Relaxed structures: Sn2HfSiO6

Sheets with different numbers of (0001) layers were taken from layered Sn2HfSiO6, stacked as in the bulk. Indices refer to the conventional cell of the ordered crystal (R3). Each sheet stands free in vacuum, and its atoms and in-plane lattice relaxed.

A sheet of Sn2HfSiO6 (R3), 1 layer, relaxed in r2SCAN+rVV10:
10
Lattice="5.0594 0 0 -2.5297 4.3815 0 0 0 17.3655" pbc="T T F"
Sn 0 0 6.507
O 1.809 0.168 7.645
O 4.009 1.483 7.645
O 1.771 2.731 7.645
Si 2.53 1.461 8.676
Hf 0 2.921 8.676
O 3.25 0.168 9.706
O 1.05 1.483 9.706
O 3.288 2.731 9.706
Sn 0 0 10.844

A sheet of Sn2HfSiO6 (R3), 1 layer, relaxed in rVV10:
10
Lattice="5.1582 0 0 -2.5791 4.4671 0 0 0 17.3655" pbc="T T F"
Sn 0 0 6.489
O 1.863 0.169 7.63
O 4.081 1.529 7.63
O 1.794 2.77 7.63
Si 2.579 1.489 8.676
Hf 0 2.978 8.676
O 3.296 0.169 9.721
O 1.077 1.529 9.721
O 3.364 2.77 9.721
Sn 0 0 10.862

A sheet of Sn2HfSiO6 (R3), 2 layers, relaxed in r2SCAN+rVV10:
20
Lattice="5.0619 0 0 -2.5309 4.3837 0 0 0 24.1354" pbc="T T F"
Sn 0 0 6.465
O 1.811 0.167 7.601
O 4.012 1.485 7.601
O 1.77 2.732 7.601
Si 2.531 1.461 8.628
Hf 0 2.922 8.637
O 3.252 0.171 9.661
O 1.053 1.482 9.661
O 3.288 2.731 9.661
Sn 0 0 10.796
Sn 0 2.922 13.323
O 1.481 0.023 14.46
O 4.302 1.271 14.46
O 1.81 3.09 14.46
Si 0 0 15.488
Hf 2.531 1.461 15.491
O 3.582 0.022 16.519
O 0.759 1.271 16.519
O 3.252 3.091 16.519
Sn 0 2.922 17.656

A sheet of Sn2HfSiO6 (R3), 2 layers, relaxed in rVV10:
20
Lattice="5.1615 0 0 -2.5807 4.47 0 0 0 24.1354" pbc="T T F"
Sn 0 0 6.474
O 1.864 0.168 7.614
O 4.084 1.53 7.614
O 1.794 2.772 7.614
Si 2.581 1.49 8.658
Hf 0 2.98 8.66
O 3.295 0.17 9.703
O 1.081 1.531 9.703
O 3.366 2.768 9.703
Sn 0 0 10.843
Sn 0 2.98 13.275
O 1.503 0.041 14.419
O 4.374 1.281 14.419
O 1.865 3.148 14.419
Si 0 0 15.462
Hf 2.581 1.49 15.464
O 3.659 0.04 16.507
O 0.785 1.281 16.507
O 3.298 3.149 16.507
Sn 0 2.98 17.646

A sheet of Sn2HfSiO6 (R3), 3 layers, relaxed in r2SCAN+rVV10:
30
Lattice="5.0636 0 0 -2.5318 4.3852 0 0 0 30.9052" pbc="T T F"
Sn 0 0 6.466
O 1.812 0.167 7.602
O 4.013 1.486 7.602
O 1.77 2.732 7.602
Si 2.532 1.462 8.628
Hf 0 2.923 8.638
O 3.253 0.171 9.661
O 1.054 1.483 9.661
O 3.289 2.731 9.661
Sn 0 0 10.795
Sn 0 2.923 13.271
O 1.482 0.026 14.406
O 4.3 1.271 14.406
O 1.813 3.089 14.406
Si 0 0 15.43
Hf 2.532 1.462 15.444
O 3.586 0.019 16.464
O 0.755 1.27 16.464
O 3.254 3.096 16.464
Sn 0 2.923 17.599
Sn 2.532 1.462 20.105
O -0.72 1.629 21.24
O 1.481 2.947 21.24
O -0.761 4.194 21.24
Hf 0 0 22.272
Si 0 2.923 22.267
O 0.722 1.631 23.299
O -1.48 2.945 23.299
O 0.759 4.195 23.299
Sn 2.532 1.462 24.435

A sheet of Sn2HfSiO6 (R3), 3 layers, relaxed in rVV10:
30
Lattice="5.1631 0 0 -2.5816 4.4714 0 0 0 30.9052" pbc="T T F"
Sn 0 0 6.473
O 1.865 0.168 7.612
O 4.085 1.531 7.612
O 1.795 2.772 7.612
Si 2.582 1.49 8.656
Hf 0 2.981 8.658
O 3.296 0.17 9.701
O 1.081 1.532 9.701
O 3.368 2.769 9.701
Sn 0 0 10.841
Sn 0 2.981 13.256
O 1.504 0.042 14.398
O 4.375 1.281 14.398
O 1.866 3.148 14.398
Si 0 0 15.439
Hf 2.582 1.49 15.446
O 3.663 0.04 16.485
O 0.785 1.279 16.485
O 3.297 3.152 16.485
Sn 0 2.981 17.626
Sn 2.582 1.49 20.053
O -0.715 1.658 21.194
O 1.503 3.023 21.194
O -0.788 4.262 21.194
Hf 0 0 22.239
Si 0 2.981 22.237
O 0.717 1.66 23.282
O -1.503 3.02 23.282
O 0.786 4.263 23.282
Sn 2.582 1.49 24.421

A sheet of Sn2HfSiO6 (R3), 4 layers, relaxed in r2SCAN+rVV10:
40
Lattice="5.0636 0 0 -2.5318 4.3852 0 0 0 37.6751" pbc="T T F"
Sn 0 0 6.428
O 1.812 0.167 7.564
O 4.013 1.486 7.564
O 1.77 2.732 7.564
Si 2.532 1.462 8.59
Hf 0 2.923 8.6
O 3.253 0.171 9.623
O 1.054 1.483 9.623
O 3.289 2.731 9.623
Sn 0 0 10.757
Sn 0 2.923 13.257
O 1.482 0.025 14.393
O 4.301 1.271 14.393
O 1.812 3.089 14.393
Si 0 0 15.417
Hf 2.532 1.462 15.43
O 3.586 0.02 16.451
O 0.756 1.27 16.451
O 3.253 3.095 16.451
Sn 0 2.923 17.585
Sn 2.532 1.462 20.069
O -0.719 1.627 21.205
O 1.482 2.948 21.205
O -0.763 4.195 21.205
Hf 0 0 22.242
Si 0 2.923 22.229
O 0.721 1.634 23.263
O -1.478 2.944 23.263
O 0.756 4.193 23.263
Sn 2.532 1.462 24.397
Sn 0 0 26.906
O 1.811 0.167 28.043
O 4.013 1.485 28.043
O 1.771 2.733 28.043
Si 2.532 1.462 29.07
Hf 0 2.923 29.074
O 3.253 0.169 30.101
O 1.052 1.484 30.101
O 3.291 2.732 30.101
Sn 0 0 31.237

A sheet of Sn2HfSiO6 (R3), 4 layers, relaxed in rVV10:
40
Lattice="5.1641 0 0 -2.582 4.4722 0 0 0 37.6751" pbc="T T F"
Sn 0 0 6.464
O 1.865 0.168 7.603
O 4.086 1.531 7.603
O 1.795 2.773 7.603
Si 2.582 1.491 8.646
Hf 0 2.981 8.649
O 3.296 0.17 9.691
O 1.081 1.532 9.691
O 3.368 2.77 9.691
Sn 0 0 10.831
Sn 0 2.981 13.25
O 1.504 0.042 14.392
O 4.376 1.282 14.392
O 1.866 3.149 14.392
Si 0 0 15.434
Hf 2.582 1.491 15.439
O 3.664 0.041 16.479
O 0.785 1.279 16.479
O 3.297 3.153 16.479
Sn 0 2.981 17.618
Sn 2.582 1.491 20.04
O -0.716 1.658 21.182
O 1.504 3.023 21.182
O -0.788 4.263 21.182
Hf 0 0 22.228
Si 0 2.981 22.224
O 0.715 1.662 23.269
O -1.5 3.022 23.269
O 0.786 4.26 23.269
Sn 2.582 1.491 24.408
Sn 0 0 26.828
O 1.866 0.168 27.97
O 4.085 1.532 27.97
O 1.794 2.772 27.97
Si 2.582 1.491 29.013
Hf 0 2.981 29.015
O 3.299 0.169 30.058
O 1.079 1.531 30.058
O 3.368 2.772 30.058
Sn 0 0 31.196
